Computed properties of CuAlNI (R3m)

CuAlNI was derived from AgAlNCl (R3m; itself made from ZnO by substitution) by replacing Ag by Cu, then replacing Cl by I.

How was it computed?
PBEsol: plane-wave DFT (GPAW), gave the structure
PET-OMat-S: machine-learned potential, relaxed for itself
PBE: plane-wave DFT (VASP), relaxed for itself

Computing times, on virtual CPUs of a shared server
Method | k-points | One run
PBEsol (GPAW) | 13×13×13 | 3.6 min on 8 CPUs
PBE (VASP) | 13×13×13 | not given
MS2 (VASP) | 13×13×13 | not given
PET-OMat-S | n/a | under 1 s on 1 CPU
One run is the wall time to compute the 4-atom cell from scratch, at fixed geometry with those k-points, plus any analysis of its bands, orbitals and charges, which differs between methods.

A machine-learned potential finds that this structure, once disturbed, distorts and gains at least 561 meV per atom. The density of states is a broadened average over interpolated bands, and can be 20% or more from the value at the Fermi level itself. The formation energy's elemental references include the I2 molecule. The Fermi velocity is from interpolated bands, which at times puts it 10 to 20% too low.

Where are the atoms?
The crystal is trigonal, R3m (No. 160, hexagonal axes), with a = 3.568 Å, c = 19.631 Å. Its sites are N 3a (0, 0, 0.6327); Al 3a (0, 0, 0.5412); I 3a (0, 0, 0.1131); Cu 3a (0, 0, 0.9631).

What does the calculation predict?
Method | Formation energy (eV/atom) | Volume per atom (Å³) | Density of states at E_F (states/eV per atom) | Mean Fermi velocity (10⁵ m/s)
PBEsol | 0.191 | 18.03 | 0.36 | 4.1
PET-OMat-S | 0.210 | 18.74 | n/a | n/a
PBE | 0.251 | 19.49 | 0.37 | 3.6

It has no band gap in PBEsol.

What is known of its stability?
At 0 K, PET-OMat-S finds a vibration that is very soft or unstable. In PBEsol it is unstable against its elements.